Relaxed structures: ScAlN2

In ScAlN2, every Al atom was replaced by B, Ga or In. Each began in the structure of ScAlN2, and the atoms and the lattice relaxed within its symmetry.

ScGaN2 (P-3m1), held on the lattice of ScAlN2, relaxed in PBEsol (Quantum ESPRESSO):
{"group": "P-3m1", "cell": {"a": 3.02, "c": 14.797}, "sites": [["Ga", "1b", 0, 0, 0.5], ["Ga", "2d", "1/3", "2/3", 0.3387], ["N", "2c", 0, 0, 0.2603], ["N", "2d", "1/3", "2/3", 0.0872], ["N", "2d", "1/3", "2/3", 0.5805], ["Sc", "1a", 0, 0, 0], ["Sc", "2d", "1/3", "2/3", 0.8254]]}
